LaPrLi2In10 (I4/mmm)

This crystal was modelled from LaAgIn5 (P4/mmm) by replacing Ag by Li, then replacing 50% of the La by Pr in an ordered pattern.

PBEsol: plane-wave DFT (VASP), gave the structure
PBEsol+U: plane-wave DFT (our DFT code; an effective U of 6 eV on Pr f (orthogonalised atomic orbitals)), at the PBEsol geometry
MACE-MPA-0: machine-learned potential, relaxed for itself

Computing times, on virtual CPUs of a shared AMD EPYC server
Method | k-points | One run
PBEsol (VASP) | 5×5×5 | not given
PBEsol+U (our DFT code) | 5×5×5 | 4.6 min on 1 CPU
MACE-MPA-0 | n/a | under 1 s on 1 CPU
One run is the wall time to compute the 14-atom cell from scratch, at fixed geometry with those k-points, plus any analysis of its bands, orbitals and charges, which differs between methods.

PBEsol: Without U the 4f levels lie too near the Fermi level. PBEsol+U: An open 4f shell can settle in one of several states, which need not be the lowest. The density of states is a broadened average over interpolated bands, and can be 20% or more from the value at the Fermi level itself. The spins were started parallel, and another order may lie lower. A review of the runs doubts the density of states and spin moment per atom from PBEsol+U (our DFT code), as the run may have ended in a false, metastable or unconverged electronic or spin state.

The crystal is tetragonal, I4/mmm (No. 139), with a = 6.700 Å, c = 15.039 Å. Its sites are Li 4e (0, 0, 0.2533); In 4c (0, 1/2, 0), 16m (0.247, 0.247, 0.1501); Pr 2a (0, 0, 0); La 2b (0, 0, 1/2).

Property | PBEsol | PBEsol+U | MACE-MPA-0
Formation energy (eV/atom) | −0.349 | n/a | −0.336
Spin moment per atom (μB) | 0.17 | 0.19 | n/a
Volume per atom (Å³) | 24.11 | n/a | 25.42
Bulk modulus (GPa) | n/a | n/a | 37
Density of states within 0.4 eV of E_F (states/eV per atom) | 0.76 | 0.52 | n/a

It has no band gap in PBEsol, and the states at the Fermi level are mainly Pr f and In p. PBEsol in our DFT code has no result, as its electronic state failed the program's own checks. r2SCAN in our DFT code has no result, as it didn't converge within the allowed steps.

At 0 K, MACE-MPA-0 finds no imaginary vibration in a supercell of 56 atoms.